Computed properties of IrSn4 (P4/nbm)

The starting structure is a calculated one from the Alexandria database (agm003297893).

The geometry is from PBEsol (our DFT code, 420 eV cutoff) under symmetry constraints. Single-point runs followed with the hybrid HSE06 (our DFT code). Values from the machine-learned potential PET-OMAD-S and r2SCAN (our DFT code) follow a separate relaxation.

Computing times, on virtual CPUs of a shared AMD EPYC server
Method | k-points | One run
PBEsol (our DFT code) | 5×5×5 | 53 s on 1 CPU
r2SCAN (our DFT code) | 5×5×5 | 29 s on 1 CPU
TASK (VASP) | 5×5×5 | not given
HSEsol (our DFT code) | 5×5×5 | 77 s on 6 CPUs
HSE06 (our DFT code) | 5×5×5 | 85 s on 6 CPUs
PET-OMAD-S | n/a | under 1 s on 1 CPU
One run is the wall time to compute the 10-atom cell from scratch, at fixed geometry with those k-points, plus any analysis of its bands, orbitals and charges, which differs between methods.

PBEsol: This metal's shear constants change too much with the k-mesh or smearing to give. HSE06 tends to make a metal's bands too wide and its moments too large, so a GGA is often nearer to measurement. The density of states is a broadened average over interpolated bands, and can be 20% or more from the value at the Fermi level itself.

{"space_group": "P4/nbm (No. 125, origin choice 1)", "abc_angstrom": [6.334, 6.334, 5.667], "angles": [90, 90, 90], "sites": [["Sn", "8m", 0.3239, 0.1761, 0.2573], ["Ir", "2a", 0, 0, 0]]}

Property | PBEsol | HSE06 | PET-OMAD-S | r2SCAN
Formation energy (eV/atom) | −0.235 | n/a | −0.235 | −0.134
Volume per atom (Å³) | 22.73 | n/a | 22.64 | 23.23
Bulk modulus (GPa) | 83 | n/a | 79 | 81
Density of states at E_F (states/eV per atom) | 0.34 | 0.27 | n/a | 0.28
Highest phonon at Γ (cm⁻¹) | 164 | n/a | 158 | 165

It has no band gap in PBEsol. It has none in HSEsol or HSE06 either.

At 0 K, PBEsol finds no imaginary vibration at the zone centre.